Relaxed structures: TiMoCN

Biaxial strain was applied to TiMoCN in the (10-10) plane. Positive strain is tensile. The atoms and the rest of the lattice relaxed, so that the only stress is the imposed one.

TiMoCN (P3m1), -1.2% biaxial strain in the (10-10) plane, relaxed in PBEsol (VASP):
{"group": "Cm", "cell": {"a": 5.067, "b": 2.87, "c": 10.839, "beta": 90.04}, "sites": [["C", "2a", 0.1681, 0.5, 0.1253], ["C", "2a", 0.3319, 0, 0.8781], ["Mo", "2a", 0.0007, 0, 0.2472], ["Mo", "2a", 0.4998, 0.5, 0.5034], ["N", "2a", 0.1683, 0.5, 0.3713], ["N", "2a", 0.3312, 0, 0.6273], ["Ti", "2a", 0.0003, 0, 0.9945], ["Ti", "2a", 0.4997, 0.5, 0.7529]]}

TiMoCN (P3m1), -2.4% biaxial strain in the (10-10) plane, relaxed in PBEsol (VASP):
{"group": "Cm", "cell": {"a": 5.106, "b": 2.835, "c": 10.707, "beta": 90.07}, "sites": [["C", "2a", 0.17, 0.5, 0.1247], ["C", "2a", 0.3302, 0, 0.878], ["Mo", "2a", 0.0016, 0, 0.2471], ["Mo", "2a", 0.4994, 0.5, 0.5036], ["N", "2a", 0.1702, 0.5, 0.3716], ["N", "2a", 0.3286, 0, 0.6277], ["Ti", "2a", 0.0007, 0, 0.9944], ["Ti", "2a", 0.4993, 0.5, 0.7528]]}

TiMoCN (P3m1), -3.6% biaxial strain in the (10-10) plane, relaxed in PBEsol (VASP):
{"group": "Cm", "cell": {"a": 5.148, "b": 2.8, "c": 10.576, "beta": 90.11}, "sites": [["C", "2a", 0.1722, 0.5, 0.1242], ["C", "2a", 0.3284, 0, 0.878], ["Mo", "2a", 0.0026, 0, 0.2471], ["Mo", "2a", 0.4987, 0.5, 0.5037], ["N", "2a", 0.1722, 0.5, 0.3719], ["N", "2a", 0.3257, 0, 0.628], ["Ti", "2a", 0.0011, 0, 0.9943], ["Ti", "2a", 0.499, 0.5, 0.7527]]}

TiMoCN (P3m1), -3.6% biaxial strain in the (10-10) plane, other dimensions held, relaxed in PBEsol (VASP):
{"group": "Cm", "cell": {"a": 5.032, "b": 2.8, "c": 10.576, "beta": 90.0}, "sites": [["C", "2a", 0.1704, 0.5, 0.8762], ["C", "2a", 0.3302, 0, 0.1222], ["Mo", "2a", 0.0015, 0, 0.7531], ["Mo", "2a", 0.4992, 0.5, 0.4963], ["N", "2a", 0.1703, 0.5, 0.6282], ["N", "2a", 0.3283, 0, 0.3713], ["Ti", "2a", 0.0008, 0, 0.0057], ["Ti", "2a", 0.4993, 0.5, 0.2471]]}
